Relaxed structures: C6H14CuN4O12

In C6H14CuN4O12, every Cu atom was replaced by Ag or Au. Each began in the structure of C6H14CuN4O12, and the atoms and the lattice relaxed within its symmetry.

C6H14CuN4O12 (P-1), spin-polarized, relaxed in r2SCAN+D3(BJ):
{"group": "P-1", "cell": {"a": 5.245, "b": 6.651, "c": 10.157, "alpha": 74.37, "beta": 84.33, "gamma": 71.3}, "sites": [["C", "2i", 0.051, 0.683, 0.2544], ["C", "2i", 0.2387, 0.1662, 0.7311], ["C", "2i", 0.3801, 0.8555, 0.4317], ["Cu", "1a", 0, 0, 0], ["H", "2i", 0.1387, 0.8307, 0.5988], ["H", "2i", 0.2068, 0.5936, 0.8903], ["H", "2i", 0.2095, 0.2781, 0.0186], ["H", "2i", 0.2172, 0.113, 0.1701], ["H", "2i", 0.2335, 0.367, 0.5426], ["H", "2i", 0.4783, 0.6615, 0.6242], ["H", "2i", 0.4941, 0.4154, 0.8783], ["N", "2i", 0.3278, 0.7705, 0.5621], ["N", "2i", 0.3549, 0.2362, 0.6099], ["O", "2i", 0.1112, 0.1881, 0.0866], ["O", "2i", 0.15, 0.5259, 0.3507], ["O", "2i", 0.1679, 0.7357, 0.1406], ["O", "2i", 0.2121, 0.9992, 0.3521], ["O", "2i", 0.2999, 0.4419, 0.8895], ["O", "2i", 0.3392, 0.0039, 0.8222]]}

C6H14CuN4O12 (P-1), spin-polarized, relaxed in rVV10:
{"group": "P-1", "cell": {"a": 5.301, "b": 6.698, "c": 10.28, "alpha": 74.37, "beta": 84.52, "gamma": 70.58}, "sites": [["C", "2i", 0.0498, 0.6816, 0.2559], ["C", "2i", 0.2408, 0.1664, 0.7304], ["C", "2i", 0.378, 0.8568, 0.4314], ["Cu", "1a", 0, 0, 0], ["H", "2i", 0.1373, 0.835, 0.5978], ["H", "2i", 0.2017, 0.5916, 0.8904], ["H", "2i", 0.211, 0.2769, 0.0195], ["H", "2i", 0.2149, 0.1131, 0.1718], ["H", "2i", 0.2336, 0.3685, 0.5424], ["H", "2i", 0.4792, 0.6631, 0.6238], ["H", "2i", 0.4946, 0.414, 0.8781], ["N", "2i", 0.327, 0.7729, 0.5614], ["N", "2i", 0.3565, 0.2366, 0.6099], ["O", "2i", 0.1091, 0.1904, 0.0874], ["O", "2i", 0.1517, 0.5227, 0.3521], ["O", "2i", 0.1679, 0.7326, 0.1427], ["O", "2i", 0.2073, 0.0018, 0.3514], ["O", "2i", 0.3002, 0.4384, 0.89], ["O", "2i", 0.3433, 0.0016, 0.8209]]}

C6H14AgN4O12 (P-1), relaxed in rVV10:
{"group": "P-1", "cell": {"a": 5.259, "b": 6.821, "c": 10.447, "alpha": 76.37, "beta": 86.12, "gamma": 70.91}, "sites": [["Ag", "1a", 0, 0, 0], ["C", "2i", 0.0461, 0.6716, 0.2633], ["C", "2i", 0.2424, 0.1741, 0.7228], ["C", "2i", 0.3772, 0.8552, 0.4336], ["H", "2i", 0.1395, 0.8408, 0.5955], ["H", "2i", 0.1933, 0.578, 0.8874], ["H", "2i", 0.2237, 0.2843, 0.0318], ["H", "2i", 0.2322, 0.1275, 0.1792], ["H", "2i", 0.2349, 0.37, 0.5418], ["H", "2i", 0.4823, 0.6701, 0.6204], ["H", "2i", 0.4952, 0.4152, 0.8764], ["N", "2i", 0.3281, 0.7764, 0.5598], ["N", "2i", 0.3578, 0.2406, 0.6066], ["O", "2i", 0.1178, 0.2113, 0.1002], ["O", "2i", 0.145, 0.5167, 0.3568], ["O", "2i", 0.1677, 0.7126, 0.1548], ["O", "2i", 0.2059, 0.9968, 0.356], ["O", "2i", 0.3052, 0.4276, 0.8969], ["O", "2i", 0.3447, 0.0114, 0.8079]]}

C6H14AuN4O12 (P-1), relaxed in rVV10:
{"group": "P-1", "cell": {"a": 5.246, "b": 6.792, "c": 10.53, "alpha": 76.77, "beta": 87.33, "gamma": 70.8}, "sites": [["Au", "1a", 0, 0, 0], ["C", "2i", 0.0377, 0.6745, 0.2647], ["C", "2i", 0.2507, 0.1708, 0.72], ["C", "2i", 0.3738, 0.8547, 0.4336], ["H", "2i", 0.1426, 0.8419, 0.5945], ["H", "2i", 0.2017, 0.5726, 0.8883], ["H", "2i", 0.227, 0.2845, 0.0329], ["H", "2i", 0.2334, 0.1301, 0.1788], ["H", "2i", 0.2367, 0.3735, 0.5426], ["H", "2i", 0.488, 0.6713, 0.6191], ["H", "2i", 0.498, 0.5918, 0.1228], ["N", "2i", 0.3301, 0.7765, 0.5588], ["N", "2i", 0.3621, 0.2423, 0.6061], ["O", "2i", 0.1173, 0.2163, 0.1], ["O", "2i", 0.14, 0.5172, 0.3562], ["O", "2i", 0.1583, 0.716, 0.1578], ["O", "2i", 0.1987, 0.9962, 0.3562], ["O", "2i", 0.3132, 0.421, 0.8994], ["O", "2i", 0.3573, 0.0038, 0.8015]]}
